Monoclinic Mn2NbVO8 from first principles

Mn2NbVO8 was modelled from Ti2NbVO8 (P2/m; itself made from VO2 by substitution) by replacing Ti by Mn.

Method
PBEsol: plane-wave DFT (VASP), gave the structure
HSE06: hybrid DFT (VASP), at the PBEsol geometry
MACE-MPA-0: machine-learned potential, relaxed for itself

Computing times, on virtual CPUs of a shared Intel Xeon server
Method | k-points | One run
PBEsol (VASP) | 7×10×3 | 2.8 min on 8 CPUs
rMS-RPBEl (VASP) | 7×10×3 | 4 min on 8 CPUs
r2SCAN (VASP) | 7×10×3 | 2.2 min on 16 CPUs
HSE06 (VASP) | 4×6×2 | 37 min on 16 CPUs
MACE-MPA-0 | n/a | under 1 s on 1 CPU
One run is the wall time to compute the 12-atom cell from scratch, at fixed geometry with those k-points, plus any analysis of its bands, orbitals and charges, which differs between methods.

A machine-learned potential finds that this structure, once disturbed, distorts and gains at least 25 meV per atom. The formation energy's elemental references include antiferromagnetic fcc Mn. The spins were started parallel, and another order may lie lower.

Structure
The crystal is monoclinic (P2/m). Its primitive cell in fractional coordinates:
a, b, c = 4.534, 2.89, 9.081 Å; α, β, γ = 90°, 90.82°, 90°
O 0.3068 0 0.1461
O 0.6962 0 0.3402
O 0.8067 0.5 0.0967
O 0.2119 0.5 0.3947
O 0.3038 0 0.6598
O 0.6932 0 0.8539
O 0.7881 0.5 0.6053
O 0.1933 0.5 0.9033
Mn 0.5037 0.5 0.2387
Mn 0.4963 0.5 0.7613
V 0 0 0
Nb 0 0 0.5

Properties
Property | Method and value
Formation energy (eV/atom) | PBEsol gives −2.211
Spin moment per atom (μB) | PBEsol gives 0.55, HSE06 gives 0.67
Volume per atom (Å³) | PBEsol gives 9.91, MACE-MPA-0 gives 11.35
Bulk modulus (GPa) | MACE-MPA-0 gives 147

It has no band gap in PBEsol, and the states at the Fermi level are mainly Mn d and V d. PBEsol+DMFT in the program w2dynamics has no result, as it moved more charge than its fixed density allows.

Stability
At 0 K, MACE-MPA-0 finds it unstable, with imaginary vibration at the zone centre (down to 262i cm⁻¹).